Relaxed structures: Cu2FeSnSe4

In Cu2FeSnSe4, every Sn atom was replaced by Ti or Ge. Each began in the structure of Cu2FeSnSe4, and the atoms and the lattice relaxed within its symmetry.

Cu2FeTiSe4 (I-42m), spin-polarized, relaxed in PBEsol:
{"group": "I-42m", "cell": {"a": 5.516, "c": 11.047}, "sites": [["Cu", "4d", 0, 0.5, 0.25], ["Fe", "2a", 0, 0, 0], ["Se", "8i", 0.2466, 0.2466, 0.1266], ["Ti", "2b", 0, 0, 0.5]]}

Cu2FeGeSe4 (I-42m), spin-polarized, relaxed in r2SCAN:
{"group": "I-42m", "cell": {"a": 5.608, "c": 11.009}, "sites": [["Cu", "4d", 0, 0.5, 0.25], ["Fe", "2a", 0, 0, 0], ["Ge", "2b", 0, 0, 0.5], ["Se", "8i", 0.2483, 0.2483, 0.6279]]}

Cu2FeGeSe4 (I-42m), spin-polarized, relaxed in PBEsol:
{"group": "I-42m", "cell": {"a": 5.539, "c": 10.942}, "sites": [["Cu", "4d", 0, 0.5, 0.25], ["Fe", "2a", 0, 0, 0], ["Ge", "2b", 0, 0, 0.5], ["Se", "8i", 0.243, 0.243, 0.1287]]}

Cu2FeGeSe4 (I-42m), held on the lattice of Cu2FeSnSe4, spin-polarized, relaxed in r2SCAN:
{"group": "I-42m", "cell": {"a": 5.725, "c": 11.213}, "sites": [["Cu", "4d", 0, 0.5, 0.25], ["Fe", "2a", 0, 0, 0], ["Ge", "2b", 0, 0, 0.5], ["Se", "8i", 0.2473, 0.2473, 0.6275]]}

Cu2FeGeSe4 (I-42m), held on the lattice of Cu2FeSnSe4, spin-polarized, relaxed in PBEsol:
{"group": "I-42m", "cell": {"a": 5.665, "c": 11.075}, "sites": [["Cu", "4d", 0, 0.5, 0.25], ["Fe", "2a", 0, 0, 0], ["Ge", "2b", 0, 0, 0.5], ["Se", "8i", 0.2428, 0.2428, 0.1288]]}
